Relaxed structures: InGaAs2

In InGaAs2, every In atom was replaced by Al or Sb. Each began in the structure of InGaAs2, and the atoms and the lattice relaxed within its symmetry.

AlGaAs2 (Cm), relaxed in PBEsol (VASP):
{"group": "Cm", "cell": {"a": 17.45, "b": 4.015, "c": 8.031, "beta": 103.31}, "sites": [["Al", "2a", 0.0835, 0, 0.2924], ["Al", "2a", 0.2503, 0.5, 0.1249], ["Al", "2a", 0.4166, 0, 0.4585], ["As", "2a", 0.0001, 0, 0.9998], ["As", "2a", 0.1664, 0.5, 0.8336], ["As", "2a", 0.1669, 0.5, 0.3334], ["As", "2a", 0.333, 0, 0.6667], ["As", "2a", 0.3336, 0, 0.166], ["As", "2a", 0.4998, 0.5, 0.5002], ["Ga", "2a", 0.0832, 0, 0.7914], ["Ga", "2a", 0.2497, 0.5, 0.626], ["Ga", "2a", 0.4168, 0, 0.9572]]}

SbGaAs2 (Cm), relaxed in PBEsol (VASP):
{"group": "Cm", "cell": {"a": 16.576, "b": 3.999, "c": 9.994, "beta": 113.96}, "sites": [["As", "2a", 0.0387, 0, 0.0023], ["As", "2a", 0.1616, 0.5, 0.372], ["As", "2a", 0.168, 0.5, 0.8076], ["As", "2a", 0.3325, 0, 0.6914], ["As", "2a", 0.3803, 0, 0.1313], ["As", "2a", 0.4819, 0.5, 0.5277], ["Ga", "2a", 0.0798, 0, 0.7943], ["Ga", "2a", 0.2398, 0.5, 0.6379], ["Ga", "2a", 0.4451, 0, 0.9431], ["Sb", "2a", 0.0442, 0, 0.3007], ["Sb", "2a", 0.2644, 0.5, 0.0952], ["Sb", "2a", 0.3637, 0, 0.4465]]}
